Computed properties of KLiZrS3 (Cmcm)

KLiZrS3 was built from KCuZrS3 (Cmcm) by replacing Cu by Li.

The geometry is from PBE (VASP, 520 eV cutoff) under symmetry constraints. Values from the machine-learned potential PET-OMAD-S+D3(BJ) follow a separate relaxation.

Computing times, on virtual CPUs of a shared server
Method | k-points | One run
PBE (VASP) | 6×6×3 | 5.1 min on 1 CPU
PET-OMAD-S+D3(BJ) | n/a | under 1 s on 1 CPU
One run is the wall time to compute the 12-atom cell from scratch, at fixed geometry with those k-points, plus any analysis of its bands, orbitals and charges, which differs between methods.

The formation energy's elemental references include the S8 molecule.

data_KLiZrS3
_symmetry_space_group_name_H-M 'Cmcm'
_symmetry_Int_Tables_number 63
_cell_length_a 3.822
_cell_length_b 14.099
_cell_length_c 10.015
_cell_angle_alpha 90
_cell_angle_beta 90
_cell_angle_gamma 90
loop_
_atom_site_label
_atom_site_fract_x
_atom_site_fract_y
_atom_site_fract_z
S1 0 0.0541 0.75
S2 0 0.6202 0.0468
K1 0 0.2623 0.25
Li1 0 0.54 0.25
Zr1 0 0 0

Zr has 6 S at 2.60 to 2.62 Å.

Property | PBE | PET-OMAD-S+D3(BJ)
Band gap (eV) | 1.36 | n/a
Formation energy (eV/atom) | −1.499 | −1.659
Volume per atom (Å³) | 22.49 | 19.93
Bulk modulus (GPa) | n/a | 43
Harmonic-mean electron mass (m_e) | 0.598 | n/a
Harmonic-mean hole mass (m_e) | 0.48 | n/a

In PBE the gap is indirect; the valence edge is mainly S p; the conduction edge is mainly Zr d.

At 0 K, PET-OMAD-S+D3(BJ) finds no imaginary vibration in a supercell of 48 atoms.